Relaxed structures: U3Fe2Si7

In U3Fe2Si7, one U atom in 6 (next to 2 Fe and 12 Si) was replaced by Zr, Nb or La. All runs used one cell of 24 atoms, in which the atoms and the lattice relaxed.

U3Fe2Si7 (P2/m), spin-polarized, relaxed in PBEsol:
{"group": "P2/m", "cell": {"a": 3.95, "b": 3.966, "c": 12.167, "beta": 99.34}, "sites": [["Fe", "2n", 0.1285, 0.5, 0.2572], ["Si", "1d", 0.5, 0, 0], ["Si", "2m", 0.0866, 0, 0.173], ["Si", "2n", 0.2222, 0.5, 0.4442], ["Si", "2n", 0.414, 0.5, 0.8278], ["U", "1b", 0, 0.5, 0], ["U", "2m", 0.3157, 0, 0.6316]]}

Zr substituting for U (next to 2 Fe and 12 Si) in U3Fe2Si7 (P2/m), 1 in 6, spin-polarized, relaxed in PBEsol:
24
Lattice="-3.9308 0.0008 -3.9514 3.9436 0.0009 -3.9642 -1.9688 -11.9441 0.0059" pbc="T T T"
Si 0.078 -9.9 -6.055
Si -2.037 -6.64 -6.068
Si -0.068 -5.304 -6.074
Si -1.908 -2.066 -6.066
Fe -1.879 -8.862 -5.798
Fe 0.092 -3.083 -5.807
U 0.07 0 -5.84
U -3.994 -7.593 -4.068
U -0.081 -7.585 -4.084
U -2.022 -4.357 -4.071
U 1.884 -4.358 -4.084
Si 1.877 -9.869 -3.867
Si -4.026 -2.077 -3.862
Si -0.068 -2.038 -3.854
Si 2.01 -0.003 -3.871
Si -3.826 -11.942 -3.814
Si -2.036 -9.907 -3.845
Si 0.053 -9.878 -2.113
Si -2.04 -6.644 -2.093
Si -0.072 -5.303 -2.09
Si -1.898 -2.043 -2.087
Fe 0.083 -3.072 -1.855
Fe -1.885 -8.873 -1.843
Zr 0.126 -0.001 -1.784

Nb substituting for U (next to 2 Fe and 12 Si) in U3Fe2Si7 (P2/m), 1 in 6, spin-polarized, relaxed in PBEsol:
24
Lattice="-3.9664 -0.0002 -3.9348 3.956 -0.0017 -3.9244 -1.9784 -11.8489 -0.0054" pbc="T T T"
Si -1.908 -2.03 -5.967
Si 0.11 -9.874 -5.914
Si -2.147 -6.59 -5.935
Si -0.169 -5.25 -5.94
U -1.888 -11.845 -5.848
Fe -1.859 -8.822 -5.843
Fe 0.118 -3.02 -5.835
U -0.173 -7.528 -3.974
U 1.804 -4.309 -3.971
Si 0.089 -11.846 -3.937
Si -2.138 -9.852 -3.868
Si 1.787 -9.811 -3.911
U -4.113 -7.541 -3.95
U -2.127 -4.305 -3.95
Si -4.151 -2.03 -3.915
Si -0.16 -1.988 -3.862
Si -3.796 -11.844 -3.794
Si 0.08 -9.811 -2.036
Si -2.138 -6.588 -1.991
Si -0.153 -5.254 -1.984
Si -1.869 -1.968 -1.989
Fe -1.848 -8.826 -1.921
Fe 0.128 -3.014 -1.914
Nb -1.643 -11.845 -1.787

La substituting for U (next to 2 Fe and 12 Si) in U3Fe2Si7 (P2/m), 1 in 6, spin-polarized, relaxed in PBEsol:
{"group": "C2/m", "cell": {"a": 7.947, "b": 7.967, "c": 12.325, "beta": 99.35}, "sites": [["Fe", "4i", 0.066, 0, 0.2612], ["Fe", "4i", 0.0665, 0.5, 0.2629], ["La", "2a", 0, 0, 0], ["Si", "4e", 0.25, 0.25, 0], ["Si", "4i", 0.1107, 0, 0.4448], ["Si", "4i", 0.1117, 0.5, 0.4461], ["Si", "4i", 0.2025, 0.5, 0.8233], ["Si", "4i", 0.2083, 0, 0.8233], ["Si", "8j", 0.0438, 0.2528, 0.1772], ["U", "2b", 0, 0.5, 0], ["U", "8j", 0.1582, 0.25, 0.631]]}
